Relaxed structures: RuRh2CoAl4

In RuRh2CoAl4, a fraction x of the Co atoms was replaced by Pt. Every composition used one cell of 16 atoms with 2 of these sites, and the atoms and the lattice relaxed.

RuRh2PtAl4 (P4mm), relaxed in PBEsol (VASP):
{"group": "P4mm", "cell": {"a": 3.015, "c": 11.785}, "sites": [["Al", "1a", 0, 0, 0.0023], ["Al", "1a", 0, 0, 0.2538], ["Al", "1a", 0, 0, 0.4906], ["Al", "1a", 0, 0, 0.7537], ["Pt", "1b", 0.5, 0.5, 0.6263], ["Rh", "1b", 0.5, 0.5, 0.1236], ["Rh", "1b", 0.5, 0.5, 0.8749], ["Ru", "1b", 0.5, 0.5, 0.3749]]}
